Relaxed structures: InAl2P3

Films of InAl2P3 with (11-20) faces were cut to different thicknesses. Each has the bulk's composition, and bare surfaces. Indices refer to the conventional cell of the ordered crystal (P3m1). On the cubic axes of the simpler crystal in which Al and In aren't told apart, (11-20) is of the type {110}. The in-plane lattice was held at the bulk's, and all atoms relaxed.

The (11-20) surface of InAl2P3 (P3m1), 4.0 Å film, relaxed in PBEsol (VASP):
12
Lattice="9.7163 0 0 0 6.8626 0 0 0 14.9811" pbc="T T F"
P 4.31 0.989 6.149
P 7.394 3.264 6.384
P 0.832 5.493 6.361
Al 6.37 1.327 7.19
In 3.154 5.907 7.22
Al 9.518 3.608 7.271
Al 9.518 0.177 7.71
In 3.154 2.475 7.761
Al 6.37 4.758 7.791
P 0.832 2.062 8.62
P 7.394 6.695 8.597
P 4.31 4.42 8.832

The (11-20) surface of InAl2P3 (P3m1), 5.9 Å film, relaxed in PBEsol (VASP):
18
Lattice="9.7163 0 0 0 6.8626 0 0 0 16.9621" pbc="T T F"
P 4.186 1.214 6.152
P 7.3 3.411 6.381
P 0.651 5.691 6.364
In 3.127 5.893 6.747
Al 6.388 1.324 6.899
Al 9.542 3.592 6.948
P 0.84 2.085 8.481
In 3.424 2.09 8.481
Al 6.669 4.381 8.481
P 4.292 4.459 8.481
Al 0.046 6.653 8.481
P 7.357 6.705 8.481
Al 9.542 3.592 10.014
Al 6.388 1.324 10.063
In 3.127 5.893 10.215
P 7.3 3.411 10.581
P 0.651 5.691 10.598
P 4.186 1.214 10.81

The (11-20) surface of InAl2P3 (P3m1), 7.9 Å film, relaxed in PBEsol (VASP):
24
Lattice="9.7163 0 0 0 6.8626 0 0 0 18.9432" pbc="T T F"
P 4.209 1.198 6.089
P 7.285 3.42 6.399
P 0.658 5.69 6.367
In 3.112 5.949 6.849
Al 6.352 1.365 7.009
Al 9.49 3.65 7.079
In 3.33 2.179 8.277
Al 6.604 4.463 8.399
Al 0.02 6.729 8.389
P 4.247 4.502 8.533
P 7.349 6.75 8.54
P 0.785 2.143 8.55
P 4.247 1.07 10.41
P 7.349 3.319 10.403
P 0.785 5.574 10.393
Al 6.604 1.032 10.545
Al 0.02 3.297 10.555
In 3.33 5.61 10.666
Al 9.49 0.219 11.864
Al 6.352 4.797 11.935
In 3.112 2.518 12.095
P 7.285 6.851 12.544
P 0.658 2.259 12.576
P 4.209 4.63 12.854
